Relaxed structures: InAl2As3

In InAl2As3, every As atom was replaced by P or Sb. Each began in the structure of InAl2As3, and the atoms and the lattice relaxed within its symmetry.

InAl2As3 (I-4m2), relaxed in RPBE (GPAW):
{"group": "I-4m2", "cell": {"a": 4.188, "c": 17.793}, "sites": [["Al", "4e", 0, 0, 0.1706], ["As", "2c", 0, 0.5, 0.25], ["As", "4f", 0, 0.5, 0.5925], ["In", "2b", 0, 0, 0.5]]}

InAl2Sb3 (I-4m2), relaxed in RPBE (GPAW):
{"group": "I-4m2", "cell": {"a": 4.528, "c": 19.219}, "sites": [["Al", "4e", 0, 0, 0.1699], ["In", "2b", 0, 0, 0.5], ["Sb", "2c", 0, 0.5, 0.25], ["Sb", "4f", 0, 0.5, 0.5909]]}
